Relaxed structures: In3Ga2As2Sb3

Films of In3Ga2As2Sb3 with (100) faces were cut to different thicknesses. Each has the bulk's composition, and bare surfaces. Indices refer to the conventional cell of the ordered crystal (I-4m2). The in-plane lattice was held at the bulk's, and all atoms relaxed.

In3Ga2As2Sb3 (I-4m2), relaxed in PBEsol:
{"group": "I-4m2", "cell": {"a": 4.374, "c": 30.896}, "sites": [["As", "4f", 0, 0.5, 0.0486], ["Ga", "4e", 0, 0, 0.0906], ["In", "2b", 0, 0, 0.5], ["In", "4e", 0, 0, 0.3054], ["Sb", "2c", 0, 0.5, 0.25], ["Sb", "4f", 0, 0.5, 0.6389]]}

In3Ga2As2Sb3 (I-4m2), relaxed in r2SCAN+rVV10:
{"group": "I-4m2", "cell": {"a": 4.368, "c": 30.936}, "sites": [["As", "4f", 0, 0.5, 0.5486], ["Ga", "4e", 0, 0, 0.4095], ["In", "2a", 0, 0, 0], ["In", "4e", 0, 0, 0.1945], ["Sb", "2d", 0, 0.5, 0.75], ["Sb", "4f", 0, 0.5, 0.1388]]}

The (100) surface of In3Ga2As2Sb3 (I-4m2), 4.4 Å film, relaxed in r2SCAN:
20
Lattice="4.3885 0 0 0 31.0912 0 0 0 15.1872" pbc="T T F"
Sb 0 23.122 5.846
Sb 0 10.568 5.986
Sb 0 4.368 6.183
As 0 17.095 6.322
As 0 29.175 6.833
In 2.194 15.905 7.139
In 2.194 21.929 7.083
Ga 2.194 3.302 7.241
In 2.194 9.508 7.336
Ga 0 12.71 7.475
Ga 2.194 28.256 7.712
Ga 0 18.848 7.946
In 0 25.054 7.851
In 0 0.36 8.048
In 0 6.383 8.104
As 2.194 13.63 8.354
As 2.194 1.549 8.866
Sb 2.194 19.914 9.005
Sb 2.194 26.113 9.201
Sb 2.194 7.576 9.342

The (100) surface of In3Ga2As2Sb3 (I-4m2), 4.4 Å film, relaxed in PBEsol:
20
Lattice="4.3744 0 0 0 30.896 0 0 0 15.1872" pbc="T T F"
Sb 0 22.969 5.846
Sb 0 10.496 5.987
Sb 0 4.336 6.176
As 0 16.984 6.296
As 0 28.994 6.805
In 2.187 15.807 7.143
In 2.187 21.798 7.1
Ga 2.187 3.287 7.255
In 2.187 9.45 7.343
Ga 0 12.634 7.485
Ga 2.187 28.082 7.702
In 0 24.898 7.844
Ga 0 18.735 7.932
In 0 0.359 8.045
In 0 6.35 8.087
As 2.187 13.546 8.382
As 2.187 1.536 8.891
Sb 2.187 19.784 9.011
Sb 2.187 25.944 9.2
Sb 2.187 7.521 9.342

The (100) surface of In3Ga2As2Sb3 (I-4m2), 4.4 Å film, relaxed in r2SCAN+rVV10:
20
Lattice="4.3684 0 0 0 30.9332 0 0 0 15.1872" pbc="T T F"
Sb 0 23.006 5.835
Sb 0 10.504 5.976
Sb 0 4.354 6.175
As 0 17.014 6.317
As 0 29.019 6.829
In 2.184 15.826 7.145
In 2.184 21.823 7.087
Ga 2.184 3.293 7.243
In 2.184 9.455 7.338
Ga 0 12.638 7.471
Ga 2.184 28.104 7.716
In 0 24.922 7.849
Ga 0 18.76 7.944
In 0 0.359 8.042
In 0 6.357 8.101
As 2.184 13.552 8.358
As 2.184 1.547 8.87
Sb 2.184 19.821 9.012
Sb 2.184 25.971 9.212
Sb 2.184 7.54 9.352

The (100) surface of In3Ga2As2Sb3 (I-4m2), 6.6 Å film, relaxed in r2SCAN:
30
Lattice="4.3885 0 0 0 31.0912 0 0 0 17.3744" pbc="T T F"
Sb 0 23.412 6.092
Sb 0 4.319 6.163
Sb 0 11.258 6.222
As 0 29.604 6.323
As 0 17.105 6.415
In 2.194 21.886 6.843
In 2.194 9.69 6.878
In 2.194 15.744 6.936
Ga 2.194 28.474 6.93
Ga 2.194 3.079 6.974
As 2.194 1.33 8.687
In 0 5.706 8.687
Sb 2.194 7.51 8.687
Ga 0 12.372 8.687
As 2.194 13.748 8.687
Ga 0 18.146 8.687
Sb 2.194 19.736 8.687
In 0 24.662 8.687
Sb 2.194 26.47 8.687
In 0 30.864 8.687
Ga 2.194 3.079 10.401
In 2.194 15.744 10.438
Ga 2.194 28.474 10.444
In 2.194 9.69 10.497
In 2.194 21.886 10.532
As 0 17.105 10.96
As 0 29.604 11.052
Sb 0 4.319 11.212
Sb 0 11.258 11.152
Sb 0 23.412 11.282

The (100) surface of In3Ga2As2Sb3 (I-4m2), 6.6 Å film, relaxed in PBEsol:
30
Lattice="4.3744 0 0 0 30.896 0 0 0 17.3744" pbc="T T F"
Sb 0 23.273 6.097
Sb 0 4.308 6.165
Sb 0 11.194 6.225
As 0 29.423 6.322
As 0 17.01 6.408
In 2.187 9.636 6.902
In 2.187 21.756 6.869
Ga 2.187 28.298 6.948
Ga 2.187 3.074 6.99
In 2.187 15.65 6.955
As 2.187 1.308 8.687
In 0 5.654 8.687
Sb 2.187 7.452 8.687
Ga 0 12.276 8.687
As 2.187 13.649 8.687
Ga 0 18.007 8.687
Sb 2.187 19.601 8.687
In 0 24.48 8.687
Sb 2.187 26.286 8.687
In 0 30.651 8.687
Ga 2.187 3.074 10.385
In 2.187 15.65 10.419
Ga 2.187 28.298 10.426
In 2.187 9.636 10.472
In 2.187 21.756 10.505
As 0 17.01 10.967
Sb 0 11.194 11.15
As 0 29.423 11.053
Sb 0 4.308 11.21
Sb 0 23.273 11.278

The (100) surface of In3Ga2As2Sb3 (I-4m2), 6.6 Å film, relaxed in r2SCAN+rVV10:
30
Lattice="4.3684 0 0 0 30.9332 0 0 0 17.3744" pbc="T T F"
Sb 0 23.304 6.093
Sb 0 4.302 6.161
Sb 0 11.209 6.224
As 0 29.459 6.321
As 0 17.024 6.414
In 2.184 21.777 6.848
In 2.184 9.639 6.885
In 2.184 15.661 6.938
Ga 2.184 28.329 6.932
Ga 2.184 3.062 6.976
As 2.184 1.32 8.687
In 0 5.663 8.687
Sb 2.184 7.465 8.687
Ga 0 12.304 8.687
As 2.184 13.675 8.687
Ga 0 18.048 8.687
Sb 2.184 19.635 8.687
In 0 24.528 8.687
Sb 2.184 26.334 8.687
In 0 30.7 8.687
Ga 2.184 3.062 10.399
In 2.184 15.661 10.436
Ga 2.184 28.329 10.443
In 2.184 9.639 10.49
In 2.184 21.777 10.526
As 0 17.024 10.961
As 0 29.459 11.053
Sb 0 4.302 11.214
Sb 0 11.209 11.15
Sb 0 23.304 11.282

The (100) surface of In3Ga2As2Sb3 (I-4m2), 8.7 Å film, relaxed in r2SCAN:
40
Lattice="4.3885 0 0 0 31.0912 0 0 0 19.5617" pbc="T T F"
Sb 0 23.429 5.979
Sb 0 4.18 6.172
Sb 0 11.287 6.157
As 0 17.099 6.369
As 0 29.66 6.391
In 2.194 21.983 6.89
In 2.194 9.796 6.982
In 2.194 15.814 7.054
Ga 2.194 28.566 7.061
Ga 2.194 3.074 7.179
In 0 5.857 8.473
Ga 0 12.475 8.544
Ga 0 18.308 8.509
In 0 24.792 8.472
Sb 2.194 7.606 8.712
As 2.194 13.797 8.712
Sb 2.194 19.837 8.683
In 0 30.965 8.705
Sb 2.194 26.54 8.761
As 2.194 1.394 8.939
As 0 16.94 10.623
Sb 0 10.994 10.801
Sb 0 23.152 10.85
As 0 29.343 10.85
Sb 0 4.291 10.879
In 2.194 15.419 10.856
Ga 2.194 28.02 11.017
Ga 2.194 2.762 11.053
In 2.194 9.246 11.09
In 2.194 21.403 11.088
Ga 0 18.62 12.382
In 0 0.268 12.508
Ga 0 13.02 12.5
In 0 25.342 12.58
In 0 6.438 12.672
As 2.194 1.553 13.193
As 2.194 14.114 13.17
Sb 2.194 19.725 13.389
Sb 2.194 26.833 13.404
Sb 2.194 7.883 13.583

The (100) surface of In3Ga2As2Sb3 (I-4m2), 8.7 Å film, relaxed in PBEsol:
40
Lattice="4.3744 0 0 0 30.896 0 0 0 19.5617" pbc="T T F"
Sb 0 23.268 5.987
Sb 0 4.173 6.157
Sb 0 11.223 6.172
As 0 16.994 6.381
As 0 29.475 6.379
In 2.187 21.847 6.934
In 2.187 9.749 7.023
In 2.187 15.721 7.1
Ga 2.187 28.39 7.069
Ga 2.187 3.078 7.18
In 0 5.82 8.46
Ga 0 18.188 8.525
In 0 24.624 8.467
Ga 0 12.387 8.56
Sb 2.187 7.554 8.729
As 2.187 13.699 8.74
Sb 2.187 19.707 8.716
In 0 30.767 8.691
Sb 2.187 26.361 8.759
As 2.187 1.384 8.928
As 0 16.832 10.633
Sb 0 4.259 10.845
Sb 0 10.913 10.803
Sb 0 23.002 10.833
As 0 29.147 10.821
In 2.187 15.319 10.871
Ga 2.187 2.74 11.037
Ga 2.187 27.835 11.001
In 2.187 9.176 11.095
In 2.187 21.268 11.101
Ga 0 18.526 12.382
In 0 0.273 12.461
Ga 0 12.942 12.492
In 0 25.197 12.538
In 0 6.399 12.628
As 2.187 1.546 13.18
As 2.187 14.027 13.183
Sb 2.187 19.621 13.405
Sb 2.187 26.671 13.389
Sb 2.187 7.82 13.574

The (100) surface of In3Ga2As2Sb3 (I-4m2), 8.7 Å film, relaxed in r2SCAN+rVV10:
40
Lattice="4.3684 0 0 0 30.9332 0 0 0 19.5617" pbc="T T F"
Sb 0 23.333 5.982
Sb 0 4.145 6.183
Sb 0 11.225 6.15
As 0 17.016 6.347
As 0 29.523 6.407
In 2.184 21.889 6.901
In 2.184 9.741 6.994
In 2.184 15.732 7.044
Ga 2.184 28.429 7.082
Ga 2.184 3.048 7.203
In 0 5.812 8.48
Ga 0 12.407 8.53
Ga 0 18.215 8.486
In 0 24.666 8.479
Sb 2.184 7.558 8.722
As 2.184 13.722 8.7
Sb 2.184 19.738 8.675
In 0 30.804 8.727
Sb 2.184 26.409 8.779
As 2.184 1.385 8.97
As 0 16.852 10.592
Sb 0 10.942 10.782
In 2.184 15.338 10.835
Sb 0 23.025 10.84
Sb 0 4.271 10.887
As 0 29.189 10.861
Ga 2.184 27.874 11.031
Ga 2.184 2.748 11.075
In 2.184 9.199 11.082
In 2.184 21.279 11.082
Ga 0 18.515 12.359
In 0 0.266 12.518
Ga 0 12.962 12.48
In 0 25.208 12.567
In 0 6.423 12.661
As 2.184 1.549 13.215
As 2.184 14.056 13.154
Sb 2.184 19.611 13.379
Sb 2.184 26.692 13.411
Sb 2.184 7.866 13.58
